Relaxed structures: GeBi2Sb2Te7

In GeBi2Sb2Te7, one Te atom in 21 (next to 3 Sb) was replaced by Cl, As or Br. All runs used one cell of 36 atoms, in which the atoms and the lattice relaxed.

GeBi2Sb2Te7 (P-3m1), relaxed in rev-vdW-DF2 (VASP):
{"group": "P-3m1", "cell": {"a": 4.35, "c": 23.67}, "sites": [["Bi", "2d", "1/3", "2/3", 0.4124], ["Ge", "1a", 0, 0, 0], ["Sb", "2d", "1/3", "2/3", 0.1543], ["Te", "1b", 0, 0, 0.5], ["Te", "2c", 0, 0, 0.2263], ["Te", "2d", "1/3", "2/3", 0.663], ["Te", "2d", "1/3", "2/3", 0.9296]]}

Cl substituting for Te (next to 3 Sb) in GeBi2Sb2Te7 (P-3m1), 1 in 21, relaxed in rev-vdW-DF2 (VASP):
{"group": "P31m", "cell": {"a": 7.581, "c": 23.367}, "sites": [["Bi", "3c", 0, 0.3349, 0.4112], ["Bi", "3c", 0, 0.6665, 0.5877], ["Cl", "1a", 0, 0, 0.214], ["Ge", "1a", 0, 0, 0.9948], ["Ge", "2b", "1/3", "2/3", 0.001], ["Sb", "3c", 0, 0.3478, 0.1525], ["Sb", "3c", 0, 0.6667, 0.8463], ["Te", "1a", 0, 0, 0.4998], ["Te", "1a", 0, 0, 0.775], ["Te", "2b", "1/3", "2/3", 0.2264], ["Te", "2b", "1/3", "2/3", 0.5006], ["Te", "2b", "1/3", "2/3", 0.7753], ["Te", "3c", 0, 0.3322, 0.932], ["Te", "3c", 0, 0.3337, 0.6638], ["Te", "3c", 0, 0.6605, 0.0736], ["Te", "3c", 0, 0.67, 0.3361]]}

As substituting for Te (next to 3 Sb) in GeBi2Sb2Te7 (P-3m1), 1 in 21, relaxed in rev-vdW-DF2 (VASP):
{"group": "P31m", "cell": {"a": 7.475, "c": 23.682}, "sites": [["As", "1a", 0, 0, 0.2257], ["Bi", "3c", 0, 0.3346, 0.4094], ["Bi", "3c", 0, 0.6666, 0.5865], ["Ge", "1a", 0, 0, 0.005], ["Ge", "2b", "1/3", "2/3", 0.0025], ["Sb", "3c", 0, 0.3108, 0.1605], ["Sb", "3c", 0, 0.6666, 0.8464], ["Te", "1a", 0, 0, 0.497], ["Te", "1a", 0, 0, 0.7729], ["Te", "2b", "1/3", "2/3", 0.2281], ["Te", "2b", "1/3", "2/3", 0.4981], ["Te", "2b", "1/3", "2/3", 0.7731], ["Te", "3c", 0, 0.3336, 0.6626], ["Te", "3c", 0, 0.3346, 0.9294], ["Te", "3c", 0, 0.6668, 0.0708], ["Te", "3c", 0, 0.6706, 0.3331]]}

Br substituting for Te (next to 3 Sb) in GeBi2Sb2Te7 (P-3m1), 1 in 21, relaxed in rev-vdW-DF2 (VASP):
{"group": "P31m", "cell": {"a": 7.593, "c": 23.395}, "sites": [["Bi", "3c", 0, 0.3344, 0.4123], ["Bi", "3c", 0, 0.6666, 0.5882], ["Br", "1a", 0, 0, 0.2197], ["Ge", "1a", 0, 0, 0.9939], ["Ge", "2b", "1/3", "2/3", 0], ["Sb", "3c", 0, 0.3515, 0.1511], ["Sb", "3c", 0, 0.6667, 0.8458], ["Te", "1a", 0, 0, 0.5009], ["Te", "1a", 0, 0, 0.7748], ["Te", "2b", "1/3", "2/3", 0.2255], ["Te", "2b", "1/3", "2/3", 0.5012], ["Te", "2b", "1/3", "2/3", 0.775], ["Te", "3c", 0, 0.3324, 0.9313], ["Te", "3c", 0, 0.3336, 0.6639], ["Te", "3c", 0, 0.663, 0.0723], ["Te", "3c", 0, 0.6678, 0.3375]]}
